Relaxed structures: In4TeSe2S

A uniaxial stress strained In4TeSe2S along [1-100]. Positive strain is tensile. Indices refer to the conventional cell of the ordered crystal (P3m1). The atoms and the rest of the lattice relaxed, so that the only stress is the imposed one.

In4TeSe2S (P3m1), -1.2% uniaxial strain along [1-100], relaxed in PBE+D3(BJ) (VASP):
{"group": "Cm", "cell": {"a": 6.968, "b": 4.086, "c": 16.697, "beta": 90.01}, "sites": [["In", "2a", 0.3356, 0, 0.085], ["In", "2a", 0.3364, 0, 0.9172], ["In", "2a", 0.4987, 0.5, 0.5888], ["In", "2a", 0.5, 0.5, 0.4222], ["S", "2a", 0.0007, 0, 0.1503], ["Se", "2a", 0.001, 0, 0.8411], ["Se", "2a", 0.1635, 0.5, 0.6655], ["Te", "2a", 0.1641, 0.5, 0.3299]]}

In4TeSe2S (P3m1), -2.4% uniaxial strain along [1-100], relaxed in PBE+D3(BJ) (VASP):
{"group": "Cm", "cell": {"a": 6.883, "b": 4.103, "c": 16.736, "beta": 90.05}, "sites": [["In", "2a", 0.3401, 0, 0.0848], ["In", "2a", 0.3412, 0, 0.9174], ["In", "2a", 0.496, 0.5, 0.5885], ["In", "2a", 0.4981, 0.5, 0.4224], ["S", "2a", 0.0034, 0, 0.1505], ["Se", "2a", 0.0034, 0, 0.841], ["Se", "2a", 0.1586, 0.5, 0.6656], ["Te", "2a", 0.1592, 0.5, 0.3298]]}

In4TeSe2S (P3m1), -3.6% uniaxial strain along [1-100], relaxed in PBE+D3(BJ) (VASP):
{"group": "Cm", "cell": {"a": 6.799, "b": 4.121, "c": 16.775, "beta": 90.0}, "sites": [["In", "2a", 0.3451, 0, 0.0845], ["In", "2a", 0.3472, 0, 0.9177], ["In", "2a", 0.4919, 0.5, 0.5883], ["In", "2a", 0.4959, 0.5, 0.4226], ["S", "2a", 0.0063, 0, 0.1507], ["Se", "2a", 0.0072, 0, 0.8409], ["Se", "2a", 0.1522, 0.5, 0.6657], ["Te", "2a", 0.1544, 0.5, 0.3297]]}

In4TeSe2S (P3m1), -3.6% uniaxial strain along [1-100], other dimensions held, relaxed in PBE+D3(BJ) (VASP):
{"group": "Cm", "cell": {"a": 6.799, "b": 4.072, "c": 16.643, "beta": 90.0}, "sites": [["In", "2a", 0.3418, 0, 0.085], ["In", "2a", 0.3436, 0, 0.9174], ["In", "2a", 0.4942, 0.5, 0.5886], ["In", "2a", 0.4972, 0.5, 0.4221], ["S", "2a", 0.0043, 0, 0.1523], ["Se", "2a", 0.0052, 0, 0.8395], ["Se", "2a", 0.1559, 0.5, 0.6671], ["Te", "2a", 0.1578, 0.5, 0.328]]}
